Crystal record: LaIrSb (P-62m)

The starting structure is a calculated one from the Open Quantum Materials Database.

How was it computed?
The geometry is from PBEsol (our DFT code, 420 eV cutoff) under symmetry constraints. Single-point runs followed with the hybrid HSE06 (our DFT code). Values from the machine-learned potential MACE-MPA-0 follow a separate relaxation.

Computing times, on virtual CPUs of a shared AMD EPYC server
Method | k-points | One run
PBEsol (our DFT code) | 5×5×7 | 47 s on 1 CPU
r2SCAN (our DFT code) | 5×5×7 | 40 s on 1 CPU
MVS (VASP) | 5×5×7 | not given
HSE06 (our DFT code) | 5×5×7 | 84 s on 6 CPUs
MACE-MPA-0 | n/a | under 1 s on 1 CPU
One run is the wall time to compute the 9-atom cell from scratch, at fixed geometry with those k-points, plus any analysis of its bands, orbitals and charges, which differs between methods.

HSE06 tends to make a metal's bands too wide and its moments too large, so a GGA is often nearer to measurement. The density of states is a broadened average over interpolated bands, and can be 20% or more from the value at the Fermi level itself.

Where are the atoms?
The crystal is hexagonal (P-62m). Its primitive cell in JSON:
{"lattice_angstrom": [[3.7364, -6.4716, 0.0], [3.7364, 6.4716, 0.0], [0.0, 0.0, 4.1771]], "species": ["Sb", "Sb", "Sb", "La", "La", "La", "Ir", "Ir", "Ir"], "fractional": [[0.7415, 0.7415, 0.5], [0.0, 0.2585, 0.5], [0.2585, 0.0, 0.5], [0.409, 0.409, 0.0], [0.0, 0.591, 0.0], [0.591, 0.0, 0.0], [0.0, 0.0, 0.0], [0.6667, 0.3333, 0.5], [0.3333, 0.6667, 0.5]]}

What does the calculation predict?
Property | Method and value
Formation energy (eV/atom) | PBEsol gives −0.824, MACE-MPA-0 gives −0.837
Volume per atom (Å³) | PBEsol gives 22.45, MACE-MPA-0 gives 23.43
Bulk modulus (GPa) | PBEsol gives 118, MACE-MPA-0 gives 100
Density of states at E_F (states/eV per atom) | PBEsol gives 0.60, HSE06 gives 0.45
Shear modulus (GPa) | PBEsol gives 43, MACE-MPA-0 gives 36
Debye temperature from elasticity (K) | PBEsol gives 233, MACE-MPA-0 gives 213

It has no band gap in PBEsol. It has none in HSE06 either.

What is known of its stability?
At 0 K, PBEsol finds no imaginary vibration at the zone centre.